Crystal record: In4B4N4AsP3 (P3m1)

In4B4N4AsP3 was built from AlBNP (P3m1; itself made from BN by substitution) by replacing Al by In, then replacing 25% of the P by As in an ordered pattern.

Structure relaxed by PBEsol in the program VASP. Relaxed separately: the machine-learned potential PET-OMat-S.

Computing times, on virtual CPUs of a shared server
Method | k-points | One run
PBEsol (VASP) | 5×4×4 | 2.8 min on 2 CPUs
PET-OMat-S | n/a | under 1 s on 1 CPU
One run is the wall time to compute the 16-atom cell from scratch, at fixed geometry with those k-points, plus any analysis of its bands, orbitals and charges, which differs between methods.

The formation energy's elemental references include orthorhombic P.

The crystal is trigonal (P3m1). Its primitive cell in POSCAR format:
In4B4N4AsP3
1.0
0 0 5.7061
3.3629 5.8246 0
-3.3629 5.8246 0
B N In As P
4 4 4 1 3
Direct
0.4554 0.8283 0.8283
0.4554 0.8283 0.3435
0.4554 0.3435 0.8283
0.4521 0.3333 0.3333
0.1868 0.8312 0.8312
0.1868 0.8312 0.3376
0.1868 0.3376 0.8312
0.1832 0.3333 0.3333
0.0399 0 0
0.0221 0.9998 0.5001
0.0221 0.5001 0.9998
0.0221 0.5001 0.5001
0.5911 0 0
0.5803 0.9988 0.5006
0.5803 0.5006 0.9988
0.5803 0.5006 0.5006

Property | Method and value
Formation energy (eV/atom) | PBEsol gives −0.174, PET-OMat-S gives −0.139
Volume per atom (Å³) | PBEsol gives 13.97, PET-OMat-S gives 14.40
Bulk modulus (GPa) | PET-OMat-S gives 118

It has no band gap in PBEsol.

At 0 K, PET-OMat-S finds no imaginary vibration at the zone centre.